Tetragonal Nb5Mo4Al from first principles

The starting structure is a calculated one from the Alexandria database (agm006121478).

How was it computed?
Our DFT code relaxed the cell in r2SCAN, with our DFT code's soft PAW datasets, plane waves to 500 eV, Gaussian smearing of 0.1 eV. That geometry also served for the hybrid HSE06 (our DFT code). A copy was also relaxed with PBEsol (our DFT code) and the machine-learned potential PET-OMat-S.

Computing times, on virtual CPUs of a shared AMD EPYC server
Method | k-points | One run
r2SCAN (our DFT code) | 10×10×2 | 51 s on 1 CPU
r2SCAN (VASP) | 10×10×2 | not given
PBEsol (our DFT code) | 10×10×2 | 35 s on 1 CPU
OFR2 (VASP) | 10×10×2 | not given
r2SCAN+SOC (our DFT code) | 10×10×2 | 66 s on 2 CPUs
MS-B86bl (VASP) | 10×10×2 | not given
HSE06 (our DFT code) | 10×10×2 | 54 s on 6 CPUs
PET-OMat-S | n/a | under 1 s on 1 CPU
One run is the wall time to compute the 10-atom cell from scratch, at fixed geometry with those k-points, plus any analysis of its bands, orbitals and charges, which differs between methods.

HSE06 tends to make a metal's bands too wide and its moments too large, so a GGA is often nearer to measurement. The density of states is a broadened average over interpolated bands, and can be 20% or more from the value at the Fermi level itself.

Where are the atoms?
The crystal is tetragonal (P4/mmm). Its primitive cell in fractional coordinates:
a, b, c = 3.261, 3.261, 15.745 Å; α, β, γ = 90°, 90°, 90°
Al 0.5 0.5 0.5
Nb 0 0 0
Nb 0 0 0.202
Nb 0 0 0.798
Nb 0 0 0.3998
Nb 0 0 0.6002
Mo 0.5 0.5 0.1021
Mo 0.5 0.5 0.8979
Mo 0.5 0.5 0.3065
Mo 0.5 0.5 0.6935

What is known of its stability?
At 0 K, PBEsol finds no imaginary vibration at the zone centre.

What does the calculation predict?
Formation energy (eV/atom): r2SCAN gives −0.165, PBEsol gives −0.141, PET-OMat-S gives −0.120
Volume per atom (Å³): r2SCAN gives 16.74, PBEsol gives 16.36, PET-OMat-S gives 16.98
Bulk modulus (GPa): PBEsol gives 209, PET-OMat-S gives 188
Density of states at E_F (states/eV per atom): r2SCAN gives 0.52, HSE06 gives 0.42, PBEsol gives 0.57
Shear modulus (GPa): PBEsol gives 78, PET-OMat-S gives 57
Debye temperature from elasticity (K): PBEsol gives 391, PET-OMat-S gives 338

It has no band gap in r2SCAN, and the states at the Fermi level are mainly Nb d and Mo d. It has none in HSE06 either.